Relaxed structures: CaScGa

One point defect at a time was put into CaScGa: Ca vacancy; N interstitial. The perfect cell has 24 atoms. Its lattice was held, and the atoms relaxed.

A neutral Ca vacancy in CaScGa (P4/nmm), 24-atom cell, relaxed in r2SCAN:
{"group": "I4mm", "cell": {"a": 9.518, "c": 13.924}, "sites": [["Ca", "2a", 0, 0, 0.5712], ["Ca", "4b", 0, 0.5, 0.0692], ["Ca", "8c", 0.2399, 0.2399, 0.9328], ["Ga", "2a", 0, 0, 0.3567], ["Ga", "2a", 0, 0, 0.8534], ["Ga", "4b", 0, 0.5, 0.3533], ["Ga", "8c", 0.2435, 0.2435, 0.6474], ["Sc", "8d", 0, 0.2437, 0.2457], ["Sc", "8d", 0, 0.2529, 0.7498]]}

A neutral Ca vacancy in CaScGa (P4/nmm), 24-atom cell, relaxed in PBEsol:
{"group": "I4mm", "cell": {"a": 9.245, "c": 14.216}, "sites": [["Ca", "2a", 0, 0, 0.5721], ["Ca", "4b", 0, 0.5, 0.0708], ["Ca", "8c", 0.2408, 0.2408, 0.9315], ["Ga", "2a", 0, 0, 0.3613], ["Ga", "2a", 0, 0, 0.8556], ["Ga", "4b", 0, 0.5, 0.3577], ["Ga", "8c", 0.2448, 0.2448, 0.6425], ["Sc", "8d", 0, 0.2446, 0.2473], ["Sc", "8d", 0, 0.252, 0.7495]]}

A neutral N interstitial in CaScGa (P4/nmm), 24-atom cell, relaxed in r2SCAN:
25
Lattice="9.5178 0 0 0 -9.5178 0 -4.7589 -4.7589 -6.9622" pbc="T T T"
Sc -2.411 -7.217 -6.874
Sc 4.68 -4.79 -6.874
Sc 2.268 -11.824 -6.54
Sc 0.074 -9.629 -6.54
Ga -0.294 -12.192 -5.642
Ga 4.792 -11.906 -5.534
Ga 4.712 -7.186 -5.509
Ga -0.009 -7.105 -5.534
N 1.084 -10.813 -5.175
Ca -2.298 -4.677 -4.512
Ca -2.755 -9.717 -4.443
Ca 2.18 -5.135 -4.443
Ca 2.621 -9.276 -4.348
Ca 0.339 -2.04 -2.843
Ca -0.349 -7.322 -2.524
Ca 4.575 -2.729 -2.524
Ca 4.919 -6.978 -2.44
Ga 7.142 -9.513 -1.477
Ga 7.034 -4.863 -1.488
Ga 2.384 -4.755 -1.477
Ga 2.313 -9.584 -1.387
Sc 4.765 -9.637 -0.224
Sc 2.26 -7.132 -0.224
Sc -0.057 -4.759 -0.213
Sc 7.139 -2.436 -0.213

A neutral N interstitial in CaScGa (P4/nmm), 24-atom cell, relaxed in PBEsol:
25
Lattice="9.2453 0 0 0 -9.2453 0 -4.6226 -4.6226 -7.108" pbc="T T T"
Sc -2.337 -7.019 -7.064
Sc 4.537 -4.648 -7.064
Sc 2.208 -11.497 -6.718
Sc 0.059 -9.349 -6.718
Ga -0.301 -11.858 -5.678
Ga 4.652 -11.593 -5.575
Ga 4.603 -6.954 -5.575
Ga -0.037 -6.904 -5.575
N 1.075 -10.482 -5.343
Ca -2.602 -9.376 -4.563
Ca 2.181 -4.914 -4.563
Ca -2.301 -4.612 -4.63
Ca 2.539 -9.018 -4.431
Ca 0.239 -2.072 -2.825
Ca -0.258 -7.062 -2.56
Ca 4.495 -2.569 -2.56
Ca 4.732 -6.824 -2.475
Ga 6.917 -9.272 -1.581
Ga 6.853 -4.704 -1.582
Ga 2.284 -4.64 -1.581
Ga 2.25 -9.307 -1.488
Sc 4.62 -9.359 -0.191
Sc 2.198 -6.936 -0.191
Sc -0.056 -4.635 -0.168
Sc 6.921 -2.367 -0.168
